Relaxed structures: K2SbNbO6

In K2SbNbO6, one Nb atom in 4 was replaced by Hf or W. All runs used one cell of 40 atoms, in which the atoms and the lattice relaxed.

Hf substituting for Nb in K2SbNbO6 (P4/mmm), 1 in 4, relaxed in PBEsol (Quantum ESPRESSO):
{"group": "I4/mmm", "cell": {"a": 8.02, "c": 15.942}, "sites": [["Hf", "2b", 0, 0, 0.5], ["K", "16m", 0.2494, 0.2494, 0.3757], ["Nb", "2a", 0, 0, 0], ["Nb", "4c", 0, 0.5, 0], ["O", "4e", 0, 0, 0.1246], ["O", "4e", 0, 0, 0.3712], ["O", "8g", 0, 0.5, 0.1254], ["O", "8i", 0, 0.2483, 0], ["O", "8j", 0, 0.2577, 0.5], ["O", "16n", 0, 0.2506, 0.2482], ["Sb", "4d", 0, 0.5, 0.25], ["Sb", "4e", 0, 0, 0.2493]]}

W substituting for Nb in K2SbNbO6 (P4/mmm), 1 in 4, relaxed in PBEsol (Quantum ESPRESSO):
{"group": "I4/mmm", "cell": {"a": 7.984, "c": 15.982}, "sites": [["K", "16m", 0.2492, 0.2492, 0.125], ["Nb", "2a", 0, 0, 0], ["Nb", "4c", 0, 0.5, 0], ["O", "4e", 0, 0, 0.1232], ["O", "4e", 0, 0, 0.3803], ["O", "8g", 0, 0.5, 0.1225], ["O", "8i", 0, 0.2511, 0], ["O", "8j", 0, 0.2438, 0.5], ["O", "16n", 0, 0.2496, 0.2517], ["Sb", "4d", 0, 0.5, 0.25], ["Sb", "4e", 0, 0, 0.2494], ["W", "2b", 0, 0, 0.5]]}
